AuSn2In (I-4m2)

AuSn2In was derived from AuAg2In (I-4m2) by replacing Ag by Sn.

How was it computed?
We optimised the atoms and lattice with plane-wave r2SCAN in our DFT code, keeping the symmetry. For comparison we relaxed it with the hybrid HSE06 (our DFT code).

Computing times, on virtual CPUs of a shared Intel Xeon server
Method | k-points | One run
r2SCAN (our DFT code) | 13×13×13 | 2.7 min on 1 CPU
LAK (VASP) | 13×13×13 | not given
HSE06 (our DFT code) | 11×11×11 | 72 s on 12 CPUs
One run is the wall time to compute the 4-atom cell from scratch, at fixed geometry with those k-points, plus any analysis of its bands, orbitals and charges, which differs between methods.

A machine-learned potential finds that this structure, once disturbed, distorts and gains at least 97 meV per atom. The plasma energy is the unscreened one, from the bands' slopes on the Fermi surface, which was sampled on a fine grid of its own, and not on the k-mesh. It is not the plasmon's energy, which is shifted by transitions between bands. Among metals that have been measured, Drude fits to optical data mostly come within 10% of such values for simple and noble metals. They are up to about 40% lower for transition metals and their compounds, and lower still for strongly correlated ones. The mean over directions is a root mean square. Spin-orbit coupling can matter with Au: in tests on metals with 5d elements, it lowered the plasma energy by 5% typically and 17% at most. The product ρλ of resistivity and mean free path follows from the Fermi surface alone, which was sampled on a fine grid of its own, and not on the k-mesh. It assumes one mean free path λ for all electrons, and gives neither ρ nor λ by itself. The smaller it is, the less resistivity a thin film's or wire's surfaces add. As a guide to real films it is rough: among metals that have been measured, fits to resistivity against thickness match it for some, and are larger for most, at times tenfold. The mean over directions is a harmonic one. Spin-orbit coupling can matter with Au: in tests on W and Pt, it raised ρλ by 10 to 25%. HSE06 tends to make a metal's bands too wide and its moments too large, so a GGA is often nearer to measurement.

Where are the atoms?
The crystal is tetragonal (I-4m2). Its primitive cell in extended XYZ format, in Å:
4
Lattice="-2.3701 2.3701 4.2741 2.3701 -2.3701 4.2741 2.3701 2.3701 -4.2741" pbc="T T T"
Sn 0 0 0
Sn 2.37 0 2.137
In 0 2.37 2.137
Au 0 0 4.274

What does the calculation predict?
Property | r2SCAN | HSE06
Formation energy (eV/atom) | 0.127 | 0.085
Volume per atom (Å³) | 24.01 | 24.03
Drude plasma energy (mean over directions), in eV | 7.78 | n/a
Resistivity times mean free path, ρλ (mean over directions), in 10⁻¹⁶ Ω m² | 10.76 | n/a

It has no band gap in r2SCAN. It has none in HSE06 either.

What is known of its stability?
At 0 K, r2SCAN finds a vibration that is very soft or unstable, though PBEsol in the program VASP finds no imaginary vibration at the zone centre. In r2SCAN it is unstable against its elements.